Relaxed structures: YAlO3

One point defect at a time was put into YAlO3: O vacancy (next to 2 Al and 2 Y); Y vacancy. The perfect cell has 40 atoms. Its lattice was held, and the atoms relaxed.

A neutral O vacancy (next to 2 Al and 2 Y) in YAlO3 (R32), 40-atom cell, relaxed in PBE:
{"group": "C2", "cell": {"a": 11.179, "b": 10.757, "c": 7.757, "beta": 93.06}, "sites": [["Al", "4c", 0.1015, 0.5013, 0.3934], ["Al", "4c", 0.1026, 0.9986, 0.4009], ["Al", "4c", 0.148, 0.7511, 0.1017], ["Al", "4c", 0.1489, 0.2485, 0.1045], ["O", "2a", 0, 0.3278, 0], ["O", "2a", 0, 0.8285, 0], ["O", "2b", 0, 0.1317, 0.5], ["O", "4c", 0.068, 0.9303, 0.6296], ["O", "4c", 0.0684, 0.4434, 0.6311], ["O", "4c", 0.0835, 0.5878, 0.1704], ["O", "4c", 0.0861, 0.0844, 0.1722], ["O", "4c", 0.1609, 0.3368, 0.3279], ["O", "4c", 0.1635, 0.8351, 0.3299], ["O", "4c", 0.1841, 0.1847, 0.8659], ["O", "4c", 0.1846, 0.6821, 0.8669], ["O", "4c", 0.2477, 0.8814, 0.9977], ["O", "4c", 0.2493, 0.0816, 0.5016], ["Y", "4c", 0.1088, 0.0007, 0.8848], ["Y", "4c", 0.1126, 0.4978, 0.8945], ["Y", "4c", 0.1315, 0.7408, 0.6103], ["Y", "4c", 0.1405, 0.2535, 0.6067]]}

A neutral Y vacancy in YAlO3 (R32), 40-atom cell, spin-polarized, relaxed in PBE:
{"group": "R3", "cell": {"a": 10.757, "c": 13.943}, "sites": [["Al", "3a", 0, 0, 0.3942], ["Al", "3a", 0, 0, 0.5978], ["Al", "9b", 0.0008, 0.5025, 0.6038], ["Al", "9b", 0.0033, 0.5156, 0.3948], ["O", "9b", 0.0003, 0.8359, 0.6629], ["O", "9b", 0.0079, 0.8144, 0.0061], ["O", "9b", 0.0108, 0.336, 0.6645], ["O", "9b", 0.011, 0.6428, 0.4977], ["O", "9b", 0.0351, 0.1838, 0.8429], ["O", "9b", 0.1351, 0.0022, 0.4957], ["O", "9b", 0.1462, 0.4306, 0.8301], ["O", "9b", 0.1639, 0.1588, 0.327], ["Y", "3a", 0, 0, 0.9446], ["Y", "9b", 0.0073, 0.509, 0.8825], ["Y", "9b", 0.1593, 0.3433, 0.443]]}
